Relaxed structures: GeC3Si6

One point defect at a time was put into GeC3Si6: Si vacancy (site 5 of 6); Si vacancy (site 6 of 6). The perfect cell has 30 atoms. Its lattice was held, and the atoms relaxed.

A neutral Si vacancy (site 5 of 6) in GeC3Si6 (Cm), 30-atom cell, relaxed in PBEsol (VASP):
29
Lattice="-5.6958 5.0029 -0.0456 5.6958 5.0029 0.0456 4.0842 0 -7.3972" pbc="T T T"
Si 0.212 5.003 -7.343
Si 2.622 1.289 -6.907
Si 2.622 8.717 -6.907
Si 2.538 5.003 -6.824
Si 2.913 3.165 -5.355
Si 2.913 6.841 -5.355
Si -1.053 5.003 -5.262
Si 5.218 3.283 -5.242
Si 5.218 6.723 -5.242
Si 0.197 3.458 -3.96
Si 6.136 5.003 -4.026
Si 0.197 6.548 -3.96
C 2.066 3.329 -3.659
C 2.066 6.677 -3.659
C -3.481 5.003 -3.593
Ge 2.483 5.003 -2.578
Ge 2.464 1.657 -2.515
Ge 2.464 8.349 -2.515
Si 4.88 5.003 -1.999
Si -0.905 3.318 -1.902
Si -0.905 6.688 -1.902
C -0.284 1.643 -1.057
C -0.284 8.363 -1.057
C -0.355 5.003 -1.005
C 1.223 5.003 -0.862
C 1.268 1.655 -0.842
C 1.268 8.35 -0.842
Si 1.92 3.353 -0.032
Si 1.92 6.653 -0.032

A neutral Si vacancy (site 6 of 6) in GeC3Si6 (Cm), 30-atom cell, relaxed in PBEsol (VASP):
29
Lattice="-5.6958 5.0029 -0.0456 5.6958 5.0029 0.0456 4.0842 0 -7.3972" pbc="T T T"
Si 2.554 4.827 -6.831
Si 2.554 8.514 -6.831
Si 2.829 0.407 -5.335
Si 2.829 2.928 -5.335
Si -0.565 5.037 -5.293
Si 2.943 6.67 -5.35
Si 5.262 6.67 -5.328
Si 5.131 3.301 -5.247
Si 0.206 3.335 -3.941
Si 5.902 5.003 -3.895
Si 0.268 6.67 -3.916
C -3.632 5.028 -3.662
C 2.064 3.311 -3.616
C 2.117 6.67 -3.643
Ge 2.492 1.668 -2.524
Ge 2.448 4.998 -2.537
Ge 2.448 8.343 -2.537
Si -0.929 3.311 -1.891
Si -0.886 6.67 -1.866
Si 4.767 5.027 -1.845
C -0.154 1.668 -1.29
C -0.341 4.977 -0.989
C -0.341 8.364 -0.989
C 1.264 1.668 -0.866
C 1.22 4.996 -0.86
C 1.22 8.345 -0.86
Si -3.803 4.975 -0.063
Si 2.055 6.67 -0.104
Si 1.893 3.363 -0.018
